Cu8Ga (I4/mmm)

Cu8Ga was modelled from Cu8Al (I4/mmm) by replacing Al by Ga.

How was it computed?
r2SCAN: meta-GGA DFT, gave the structure
HISS: hybrid DFT, relaxed for itself
PBEsol: plane-wave DFT, relaxed for itself
MACE-MPA-0: machine-learned potential, relaxed for itself

Computing times, on virtual CPUs of a shared AMD EPYC server
Method | k-points | One run
r2SCAN | 9×9×9 | 74 s on 1 CPU
PBEsol | 9×9×9 | 51 s on 1 CPU
r2SCAN+SOC | 9×9×9 | 97 s on 2 CPUs
HISS | 9×9×9 | 41 s on 16 CPUs
MACE-MPA-0 | n/a | under 1 s on 1 CPU
One run is the wall time to compute the 9-atom cell from scratch, at fixed geometry with those k-points, plus any analysis of its bands, orbitals and charges, which differs between methods.

HISS tends to make a metal's bands too wide and its moments too large, so a GGA is often nearer to measurement. HISS is a doubly range-separated hybrid on PBE, with exact exchange only at middle range. The density of states is a broadened average over interpolated bands, and can be 20% or more from the value at the Fermi level itself.

Where are the atoms?
The crystal is tetragonal (I4/mmm). Its primitive cell in extended XYZ format, in Å:
9
Lattice="-3.8118 3.8118 1.8205 3.8118 -3.8118 1.8205 3.8118 3.8118 -1.8205" pbc="T T T"
Ga 0 0 0
Cu 2.53 2.53 0
Cu 1.282 1.282 1.82
Cu 1.282 -1.282 1.82
Cu -1.282 1.282 1.82
Cu 2.555 0 0
Cu 5.069 0 0
Cu 0 2.555 0
Cu 0 5.069 0

What is known of its stability?
At 0 K, PBEsol finds no imaginary vibration at the zone centre.

What does the calculation predict?
Property | r2SCAN | HISS | PBEsol | MACE-MPA-0
Formation energy (eV/atom) | −0.044 | n/a | −0.053 | −0.049
Volume per atom (Å³) | 11.76 | 12.20 | 11.63 | 12.30
Bulk modulus (GPa) | 157 | n/a | 161 | 125
Density of states at E_F (states/eV per atom) | 0.31 | 0.22 | 0.33 | n/a
Shear modulus (GPa) | 50 | n/a | 53 | 43
Debye temperature from elasticity (K) | 345 | n/a | 355 | 322
Highest phonon at Γ (cm⁻¹) | n/a | n/a | 226 | 203

It has no band gap in r2SCAN. It has none in HISS either. The tight-binding model GFN1-xTB disagrees on the volume per atom, giving 14.53 Å³.